Relaxed structures: NiFe

A uniaxial stress strained NiFe along [100]. Positive strain is tensile. The atoms and the rest of the lattice relaxed, so that the only stress is the imposed one.

NiFe (P4/mmm), -0.5% uniaxial strain along [100], spin-polarized, relaxed in PBE (VASP):
{"group": "Pmmm", "cell": {"a": 2.502, "b": 2.514, "c": 3.585}, "sites": [["Fe", "1a", 0, 0, 0], ["Ni", "1h", 0.5, 0.5, 0.5]]}

NiFe (P4/mmm), +0.5% uniaxial strain along [100], spin-polarized, relaxed in PBE (VASP):
{"group": "Pmmm", "cell": {"a": 2.515, "b": 2.527, "c": 3.567}, "sites": [["Fe", "1a", 0, 0, 0], ["Ni", "1h", 0.5, 0.5, 0.5]]}

NiFe (P4/mmm), +1% uniaxial strain along [100], spin-polarized, relaxed in PBE (VASP):
{"group": "Pmmm", "cell": {"a": 2.515, "b": 2.54, "c": 3.558}, "sites": [["Fe", "1a", 0, 0, 0], ["Ni", "1h", 0.5, 0.5, 0.5]]}

NiFe (P4/mmm), +1% uniaxial strain along [100], other dimensions held, spin-polarized, relaxed in PBE (VASP):
{"group": "Pmmm", "cell": {"a": 2.514, "b": 2.54, "c": 3.576}, "sites": [["Fe", "1a", 0, 0, 0], ["Ni", "1h", 0.5, 0.5, 0.5]]}
